Relaxed structures: Cd2ZnSeTe2

Films of Cd2ZnSeTe2 with (11-20) faces were cut to different thicknesses. Each has the bulk's composition, and bare surfaces. Indices refer to the conventional cell of the ordered crystal (P3m1). The in-plane lattice was held at the bulk's, and all atoms relaxed.

The (11-20) surface of Cd2ZnSeTe2 (P3m1), 4.4 Å film, relaxed in PBEsol (VASP):
12
Lattice="10.7975 0 0 0 7.6096 0 0 0 15.1989" pbc="T T F"
Te 8.31 3.976 6.103
Te 0.924 1.432 6.344
Se 4.671 6.571 6.354
Zn 10.62 3.617 7.213
Cd 3.496 1.07 7.314
Cd 7.071 6.163 7.263
Cd 7.071 2.358 7.936
Cd 3.496 4.875 7.885
Zn 10.62 7.421 7.986
Se 4.671 2.766 8.845
Te 0.924 5.237 8.855
Te 8.31 0.171 9.096

The (11-20) surface of Cd2ZnSeTe2 (P3m1), 6.6 Å film, relaxed in PBEsol (VASP):
18
Lattice="10.7975 0 0 0 7.6096 0 0 0 17.3978" pbc="T T F"
Te 8.193 3.747 6.177
Te 0.845 1.308 6.401
Se 4.483 6.371 6.395
Cd 7.001 6.116 6.885
Cd 3.523 1.076 7.026
Zn 10.621 3.598 7.022
Te 8.285 0.148 8.699
Zn 0.142 0.226 8.699
Se 4.673 2.737 8.699
Cd 7.357 2.804 8.699
Te 0.918 5.256 8.699
Cd 3.769 5.272 8.699
Cd 3.523 1.076 10.372
Zn 10.621 3.598 10.375
Cd 7.001 6.116 10.513
Te 0.845 1.308 10.997
Se 4.483 6.371 11.002
Te 8.193 3.747 11.221

The (11-20) surface of Cd2ZnSeTe2 (P3m1), 8.8 Å film, relaxed in PBEsol (VASP):
24
Lattice="10.7975 0 0 0 7.6096 0 0 0 19.5968" pbc="T T F"
Te 8.229 3.794 6.054
Te 0.832 1.292 6.404
Se 4.5 6.388 6.374
Cd 6.989 6.067 6.988
Zn 10.582 3.557 7.098
Cd 3.463 1.01 7.193
Cd 7.25 2.69 8.414
Zn 0.067 0.119 8.603
Cd 3.726 5.172 8.553
Te 8.234 0.099 8.803
Se 4.617 2.67 8.822
Te 0.897 5.188 8.778
Te 0.897 1.383 10.819
Te 8.234 3.904 10.794
Se 4.617 6.475 10.775
Cd 3.726 1.368 11.044
Zn 0.067 3.924 10.994
Cd 7.25 6.495 11.183
Cd 3.463 4.815 12.403
Zn 10.582 7.362 12.499
Cd 6.989 2.262 12.609
Se 4.5 2.583 13.223
Te 0.832 5.097 13.193
Te 8.229 7.599 13.543
